Relaxed structures: Ca2ZnO3

In Ca2ZnO3, every Ca atom was replaced by Mg, Sr or Ba. Each began in the structure of Ca2ZnO3, and the atoms and the lattice relaxed within its symmetry.

Ca2ZnO3 (P-3m1), relaxed in rMS-RPBEl (VASP):
{"group": "P-3m1", "cell": {"a": 3.345, "c": 7.985}, "sites": [["Ca", "2d", "1/3", "2/3", 0.3206], ["O", "1b", 0, 0, 0.5], ["O", "2d", "1/3", "2/3", 0.8533], ["Zn", "1a", 0, 0, 0]]}

Ca2ZnO3 (P-3m1), relaxed in vdW-DF-C09 (SIESTA):
{"group": "P-3m1", "cell": {"a": 3.278, "c": 7.838}, "sites": [["Ca", "2d", "1/3", "2/3", 0.3213], ["O", "1b", 0, 0, 0.5], ["O", "2d", "1/3", "2/3", 0.8525], ["Zn", "1a", 0, 0, 0]]}

Mg2ZnO3 (P-3m1), relaxed in PBEsol (VASP):
{"group": "P-3m1", "cell": {"a": 2.997, "c": 7.308}, "sites": [["Mg", "2d", "1/3", "2/3", 0.334], ["O", "1b", 0, 0, 0.5], ["O", "2d", "1/3", "2/3", 0.8281], ["Zn", "1a", 0, 0, 0]]}

Mg2ZnO3 (P-3m1), relaxed in rMS-RPBEl (VASP):
{"group": "P-3m1", "cell": {"a": 3.033, "c": 7.391}, "sites": [["Mg", "2d", "1/3", "2/3", 0.334], ["O", "1b", 0, 0, 0.5], ["O", "2d", "1/3", "2/3", 0.8276], ["Zn", "1a", 0, 0, 0]]}

Sr2ZnO3 (P-3m1), unstable to distortion according to a learned potential, relaxed in rMS-RPBEl (VASP):
{"group": "P-3m1", "cell": {"a": 3.52, "c": 8.37}, "sites": [["O", "1b", 0, 0, 0.5], ["O", "2d", "1/3", "2/3", 0.865], ["Sr", "2d", "1/3", "2/3", 0.3142], ["Zn", "1a", 0, 0, 0]]}

Ba2ZnO3 (P-3m1), unstable to distortion according to a learned potential, relaxed in rMS-RPBEl (VASP):
{"group": "P-3m1", "cell": {"a": 3.677, "c": 8.831}, "sites": [["Ba", "2d", "1/3", "2/3", 0.3079], ["O", "1b", 0, 0, 0.5], ["O", "2d", "1/3", "2/3", 0.8763], ["Zn", "1a", 0, 0, 0]]}

Ba2ZnO3 (P-3m1), unstable to distortion according to a learned potential, relaxed in vdW-DF-C09 (SIESTA):
{"group": "P-3m1", "cell": {"a": 3.637, "c": 8.695}, "sites": [["Ba", "2d", "1/3", "2/3", 0.3065], ["O", "1b", 0, 0, 0.5], ["O", "2d", "1/3", "2/3", 0.8795], ["Zn", "1a", 0, 0, 0]]}

Sr2ZnO3 (P-3m1), held on the lattice of Ca2ZnO3, relaxed in PBEsol (VASP):
{"group": "P-3m1", "cell": {"a": 3.281, "c": 7.824}, "sites": [["O", "1b", 0, 0, 0.5], ["O", "2d", "1/3", "2/3", 0.8703], ["Sr", "2d", "1/3", "2/3", 0.3121], ["Zn", "1a", 0, 0, 0]]}

Sr2ZnO3 (P-3m1), held on the lattice of Ca2ZnO3, relaxed in rMS-RPBEl (VASP):
{"group": "P-3m1", "cell": {"a": 3.345, "c": 7.985}, "sites": [["O", "1b", 0, 0, 0.5], ["O", "2d", "1/3", "2/3", 0.8692], ["Sr", "2d", "1/3", "2/3", 0.3127], ["Zn", "1a", 0, 0, 0]]}
